Relaxed structures: CsO3Cl

Films of CsO3Cl with (100) faces were cut to different thicknesses. Each has the bulk's composition, and bare surfaces. Indices refer to the conventional cell of the ordered crystal (Pmn21). The in-plane lattice was held at the bulk's, and all atoms relaxed.

CsO3Cl (Pmn21), relaxed in PBE (VASP):
{"group": "Pmn2_1", "cell": {"a": 6.554, "b": 4.709, "c": 6.899}, "sites": [["Cl", "2a", 0, 0.4523, 0.9696], ["Cs", "2a", 0, 0.0015, 0.5018], ["O", "2a", 0, 0.1448, 0.0318], ["O", "4b", 0.1849, 0.4934, 0.8419]]}

The (100) surface of CsO3Cl (Pmn21), 6.6 Å film, relaxed in PBE (VASP):
10
Lattice="4.7099 0 0 0 6.8996 0 0 0 18.7017" pbc="T T F"
O 2.57 1.967 6.681
Cl 2.52 3.175 7.576
O 3.91 3.751 7.654
Cs 0.175 0.088 7.807
O 2.18 2.659 8.963
O 2.53 6.109 9.739
Cs 4.535 3.538 10.895
O 0.8 0.301 11.048
Cl 2.19 6.625 11.126
O 2.14 5.417 12.02

The (100) surface of CsO3Cl (Pmn21), 9.8 Å film, relaxed in PBE (VASP):
15
Lattice="4.7099 0 0 0 6.8996 0 0 0 21.9799" pbc="T T F"
O 2.544 1.884 6.701
Cl 2.501 3.093 7.599
O 3.876 3.706 7.614
Cs 0.121 6.895 7.75
O 2.231 2.57 8.995
O 2.44 6.006 9.778
O 0.71 0.29 10.99
Cs 4.593 3.596 10.99
Cl 2.186 6.871 10.99
O 2.44 6.006 12.202
O 2.231 2.57 12.985
Cs 0.121 6.895 14.23
Cl 2.501 3.093 14.381
O 3.876 3.706 14.366
O 2.544 1.884 15.279

The (100) surface of CsO3Cl (Pmn21), 13.1 Å film, relaxed in PBE (VASP):
20
Lattice="4.7099 0 0 0 6.8996 0 0 0 25.2581" pbc="T T F"
O 2.557 1.893 6.684
Cl 2.542 3.077 7.614
O 3.924 3.676 7.624
Cs 0.125 6.892 7.747
O 2.292 2.518 9.001
O 2.424 5.947 9.758
O 0.712 0.272 10.96
Cs 4.662 3.559 10.961
Cl 2.175 6.796 10.985
O 2.374 5.899 12.181
O 2.335 2.449 13.077
Cs 0.048 0.109 14.297
Cl 2.535 3.347 14.273
O 3.998 3.722 14.298
O 2.286 2.497 15.5
O 2.418 5.968 16.257
Cs 4.585 3.442 17.511
O 0.786 0.226 17.634
Cl 2.168 6.527 17.644
O 2.153 5.343 18.574
